Crystal record: Li2Mg3F8 (R-3m)

Li2Mg3F8 was derived from Li2Mn3F8 (R-3m) by replacing Mn by Mg.

VASP relaxed the cell in rev-vdW-DF2, with PBE PAW potentials (Li_sv, F, Mg), a 520 eV cutoff, Gaussian smearing of 0.02 eV.

Computing times, on virtual CPUs of a shared server
Method | k-points | One run
rev-vdW-DF2 (VASP) | 5×5×5 | 2 min on 4 CPUs
One run is the wall time to compute the 13-atom cell from scratch, at fixed geometry with those k-points, plus any analysis of its bands, orbitals and charges, which differs between methods.

A machine-learned potential finds that this structure, once disturbed, distorts and gains at least 24 meV per atom.

The crystal is trigonal (R-3m). Its primitive cell in POSCAR format:
Li2Mg3F8
1.0
2.9626 1.7105 4.8653
-2.9626 1.7105 4.8653
0 -3.4209 4.8653
Li F Mg
2 8 3
Direct
0.1332 0.1332 0.1332
0.8668 0.8668 0.8668
0.5744 0.1004 0.1004
0.1004 0.1004 0.5744
0.1004 0.5744 0.1004
0.4014 0.4014 0.4014
0.5986 0.5986 0.5986
0.8996 0.4256 0.8996
0.8996 0.8996 0.4256
0.4256 0.8996 0.8996
0.5 0 0.5
0.5 0.5 0
0 0.5 0.5

Li has 6 F at 1.99 to 2.44 Å; Mg has 6 F at 1.98 to 1.99 Å.

Band gap (eV): rev-vdW-DF2 gives 7.02
Formation energy (eV/atom): rev-vdW-DF2 gives −3.449
Volume per atom (Å³): rev-vdW-DF2 gives 11.38

In rev-vdW-DF2 the gap is indirect; the valence edge is mainly F p; the conduction edge is mainly F s and Mg s.